Relaxed structures: Ca2YAg

Films of Ca2YAg with (110) faces were cut to different thicknesses. Each has the bulk's composition, and bare surfaces. Indices refer to the conventional cell of the ordered crystal (P4mm). The in-plane lattice was held at the bulk's, and all atoms relaxed.

Ca2YAg (P4mm), relaxed in r2SCAN:
{"group": "P4mm", "cell": {"a": 3.689, "c": 9.516}, "sites": [["Ag", "1b", 0.5, 0.5, 0.7949], ["Ca", "1a", 0, 0, 0.997], ["Ca", "1b", 0.5, 0.5, 0.3236], ["Y", "1a", 0, 0, 0.6253]]}

Ca2YAg (P4mm), relaxed in PBEsol:
{"group": "P4mm", "cell": {"a": 3.647, "c": 9.264}, "sites": [["Ag", "1b", 0.5, 0.5, 0.7952], ["Ca", "1a", 0, 0, 0.9987], ["Ca", "1b", 0.5, 0.5, 0.3243], ["Y", "1a", 0, 0, 0.6226]]}

The (110) surface of Ca2YAg (P4mm), 5.2 Å film, relaxed in r2SCAN:
8
Lattice="9.517 0 0 0 5.2171 0 0 0 15.5789" pbc="T T F"
Ca 6.407 0 6.483
Ca 0.009 2.609 6.452
Y 3.637 2.609 6.598
Ag 1.93 0 6.71
Ag 1.93 2.609 8.869
Y 3.637 0 8.981
Ca 0.009 0 9.127
Ca 6.407 2.609 9.096

The (110) surface of Ca2YAg (P4mm), 5.2 Å film, relaxed in PBEsol:
8
Lattice="9.2637 0 0 0 5.1579 0 0 0 15.5789" pbc="T T F"
Ca 6.229 0 6.498
Ca 9.26 2.579 6.457
Y 3.556 2.579 6.603
Ag 1.883 0 6.716
Ag 1.883 2.579 8.863
Y 3.556 0 8.976
Ca 9.26 0 9.122
Ca 6.229 2.579 9.081

The (110) surface of Ca2YAg (P4mm), 7.7 Å film, relaxed in r2SCAN:
12
Lattice="9.517 0 0 0 5.2171 0 0 0 18.1579" pbc="T T F"
Ca 6.357 0 6.349
Ca 0.015 2.609 6.373
Ag 1.994 0 6.678
Y 3.607 2.609 6.827
Ca 0.004 0 9.079
Y 3.709 0 9.079
Ag 1.703 2.609 9.079
Ca 6.587 2.609 9.079
Y 3.607 2.609 11.331
Ag 1.994 0 11.48
Ca 6.357 0 11.809
Ca 0.015 2.609 11.785

The (110) surface of Ca2YAg (P4mm), 7.7 Å film, relaxed in PBEsol:
12
Lattice="9.2637 0 0 0 5.1579 0 0 0 18.1579" pbc="T T F"
Ca 6.162 0 6.361
Ca 0.011 2.579 6.381
Ag 1.951 0 6.723
Y 3.52 2.579 6.911
Y 3.712 0 9.079
Ca 9.233 0 9.079
Ag 1.579 2.579 9.079
Ca 6.445 2.579 9.079
Y 3.52 2.579 11.247
Ag 1.951 0 11.435
Ca 6.162 0 11.797
Ca 0.011 2.579 11.777

The (110) surface of Ca2YAg (P4mm), 10.3 Å film, relaxed in r2SCAN:
16
Lattice="9.517 0 0 0 5.2171 0 0 0 20.7368" pbc="T T F"
Ca 6.366 0 6.343
Ca 0.033 2.609 6.349
Y 3.578 2.609 6.637
Ag 1.988 0 6.654
Ca 0.016 0 9.029
Ag 1.892 2.609 9.046
Ca 6.476 2.609 9.002
Y 3.617 0 9.106
Y 3.617 2.609 11.631
Ag 1.892 0 11.691
Ca 6.476 0 11.734
Ca 0.016 2.609 11.708
Y 3.578 0 14.1
Ag 1.988 2.609 14.083
Ca 0.033 0 14.388
Ca 6.366 2.609 14.394

The (110) surface of Ca2YAg (P4mm), 10.3 Å film, relaxed in PBEsol:
16
Lattice="9.2637 0 0 0 5.1579 0 0 0 20.7368" pbc="T T F"
Ca 6.183 0 6.393
Ca 0.028 2.579 6.395
Ag 1.943 0 6.685
Y 3.5 2.579 6.671
Ca 9.257 0 9.047
Ca 6.295 2.579 9.018
Y 3.547 0 9.113
Ag 1.84 2.579 9.058
Y 3.547 2.579 11.623
Ag 1.84 0 11.679
Ca 6.295 0 11.719
Ca 9.257 2.579 11.69
Y 3.5 0 14.066
Ag 1.943 2.579 14.052
Ca 0.028 0 14.342
Ca 6.183 2.579 14.343

The (110) surface of Ca2YAg (P4mm), 12.9 Å film, relaxed in r2SCAN:
20
Lattice="9.517 0 0 0 5.2171 0 0 0 23.3158" pbc="T T F"
Ca 6.357 0 6.339
Ca 0.04 2.609 6.339
Ag 1.993 0 6.626
Y 3.577 2.609 6.642
Ca 0.024 0 9.002
Ag 1.894 2.609 9.046
Ca 6.466 2.609 8.991
Y 3.614 0 9.081
Ag 1.94 0 11.658
Ca 6.462 0 11.658
Ca 0.014 2.609 11.658
Y 3.57 2.609 11.658
Y 3.614 0 14.235
Ca 0.024 0 14.314
Ag 1.894 2.609 14.269
Ca 6.466 2.609 14.325
Ag 1.993 0 16.69
Y 3.577 2.609 16.674
Ca 6.357 0 16.977
Ca 0.04 2.609 16.977

The (110) surface of Ca2YAg (P4mm), 12.9 Å film, relaxed in PBEsol:
20
Lattice="9.2637 0 0 0 5.1579 0 0 0 23.3158" pbc="T T F"
Ca 6.175 0 6.399
Ca 0.035 2.579 6.402
Ag 1.952 0 6.675
Y 3.501 2.579 6.694
Ca 0.003 0 9.04
Ca 6.287 2.579 9.021
Y 3.552 0 9.106
Ag 1.84 2.579 9.078
Ag 1.88 0 11.658
Ca 6.283 0 11.658
Y 3.481 2.579 11.658
Ca 9.25 2.579 11.658
Y 3.552 0 14.209
Ag 1.84 2.579 14.238
Ca 0.003 0 14.276
Ca 6.287 2.579 14.295
Ag 1.952 0 16.641
Y 3.501 2.579 16.622
Ca 6.175 0 16.916
Ca 0.035 2.579 16.914
